W6Mn11C5 (C2/m)

The starting structure is that of Mo6Fe11C5 (C2/m), with Fe replaced by Mn, and Mo replaced by W.

VASP relaxed the atoms and the lattice in PBE, with PBE PAW potentials (C, Mn_pv, W_sv), a 520 eV cutoff, Gaussian smearing of 0.1 eV and 5×5×5 k-points along the computed cell's own vectors. The spins are collinear and spin–orbit coupling is left out, so no moment has an orbital part. An atom's moment is the part within a sphere round it, so the atoms' moments needn't add up to the cell's. In a test, such moments on V to Ni lay typically 0.2 to 0.4 μB from measured ordered moments. In a test, a search of spin orders like the one below ended with antiparallel spins for three in four known antiferromagnets, and with parallel ones for seven in eight ferromagnets.

Computing times, on virtual CPUs of a shared Intel Xeon server
Method | k-points | Work | Runs | Total CPU time
PBE (VASP) | 5×5×5 | 1 cell of 22 atoms, relaxed | 7 | 18 h
A total includes any relaxation, mostly from another method's geometry, and further runs for band edges, spin states, other properties or references, whose cells and meshes can differ.

The PBE formation energy is against the pure elements, each relaxed by the same method, and has no fitted corrections. In a test on known compounds, such values lay typically 0.05 eV per atom from measured enthalpies, and over 0.18 in one case of ten. It doesn't show whether the crystal is stable against other compounds.

The crystal is monoclinic (C2/m). Its 22-atom cell in extended XYZ format, in Å:
22
Lattice="5.4826 -3.8455 0.0006 5.4826 3.8455 0.0006 -3.3444 0 5.6614" pbc="T T T"
C 2.272 1.955 1.723
C 5.349 1.955 3.94
C 0 0 0
C 5.349 -1.955 3.94
C 2.272 -1.955 1.723
Mn 5.799 1.25 2.122
Mn -0.066 0 4.45
Mn 1.822 -1.25 3.541
Mn 5.799 -1.25 2.122
Mn 7.255 0 3.72
Mn 0.366 0 1.943
Mn 3.81 -2.634 2.831
Mn 7.686 0 1.213
Mn 5.483 0 0.001
Mn 1.822 1.25 3.541
Mn 3.81 2.634 2.831
W 4.092 2.323 0.232
W 3.528 2.323 5.431
W 4.092 -2.323 0.232
W 3.227 0 1.618
W 3.528 -2.323 5.431
W 4.393 0 4.045

Spin moments in μB, in the same order of atoms:
PBE: −0.02 −0.02 0.01 −0.02 −0.02 0.48 0.14 0.48 0.48 −1.59 −1.59 0.74 0.14 1.53 0.48 0.74 −0.02 −0.02 −0.02 0.02 −0.02 0.02

Property | Method and value
Net spin moment of the 22-atom cell | PBE gives 1.95 μB
Formation energy | PBE gives −0.072 eV/atom
Volume | PBE gives 10.85 Å³ per atom

In PBE the state given has antiparallel spins that don't cancel, and no gap or one of under 0.1 eV. Its spins started with sizes of 4 μB on some of the Mn. The crystal was first relaxed from a start with parallel spins, and two other patterns of signs were then tried at that geometry. The lower lay 3 meV per atom of Mn below the first state, so it was relaxed in its turn and is the one given. The first had antiparallel spins that don't cancel, with a net moment of 1.25 μB for this cell. So small a difference leaves the true order open. The relaxation kept the symmetry of the atoms and their starting spins. Any distortions of under 0.02 Å were then averaged out.